Crystal record: TaNb2VO10 (Pm)

The starting structure is that of Ta2O5 (Pmmn), with 1/2 of the Ta replaced by Nb and 1/4 of the Ta replaced by V in one ordered arrangement.

VASP relaxed the cell in PBE, with PBE PAW potentials (O, V_sv, Nb_sv, Ta_pv), a 520 eV cutoff, Gaussian smearing of 0.02 eV. That geometry also served for the hybrid HSE06 (VASP). A copy was also relaxed with the machine-learned potential PET-OMat-S+D3(BJ).

Computing times, on virtual CPUs of a shared server
Method | k-points | One run
PBE (VASP) | 6×7×2 | 3.4 min on 4 CPUs
r2SCAN (VASP) | 6×7×2 | 12 min on 4 CPUs
HSE06 (VASP) | 4×4×1 | 13 min on 8 CPUs
PET-OMat-S+D3(BJ) | n/a | under 1 s on 1 CPU
One run is the wall time to compute the 14-atom cell from scratch, at fixed geometry with those k-points, plus any analysis of its bands, orbitals and charges, which differs between methods.

Property | Method and value
Band gap (eV) | PBE gives 1.46, HSE06 gives 2.82
Formation energy (eV/atom) | PBE gives −2.625
Volume per atom (Å³) | PBE gives 13.81, PET-OMat-S+D3(BJ) gives 13.84
Harmonic-mean electron mass (m_e) | PBE gives 2.183

In PBE the gap is indirect; the valence edge is mainly O p; the conduction edge is mainly V d. In GPAW, PBE gives a harmonic-mean electron mass of 2.431 m_e.

At 0 K, PET-OMat-S+D3(BJ) finds it unstable, with imaginary vibration at the zone centre (down to 79i cm⁻¹).

data_TaNb2VO10
_symmetry_space_group_name_H-M 'Pm'
_symmetry_Int_Tables_number 6
_cell_length_a 3.995
_cell_length_b 3.793
_cell_length_c 12.757
_cell_angle_alpha 90
_cell_angle_beta 90.04
_cell_angle_gamma 90
loop_
_atom_site_label
_atom_site_fract_x
_atom_site_fract_y
_atom_site_fract_z
O1 0.9967 0.5 0.8125
O2 0.0022 0 0.6806
O3 0.0104 0 0.3238
O4 0.9933 0.5 0.1945
O5 0.4817 0 0.1533
O6 0.4949 0.5 0.3506
O7 0.5101 0.5 0.6386
O8 0.0074 0.5 0.489
O9 0.9864 0 0.0046
O10 0.4854 0 0.8527
V1 0.0934 0.5 0.3521
Nb1 0.0631 0.5 0.6382
Nb2 0.928 0 0.1542
Ta1 0.947 0 0.8554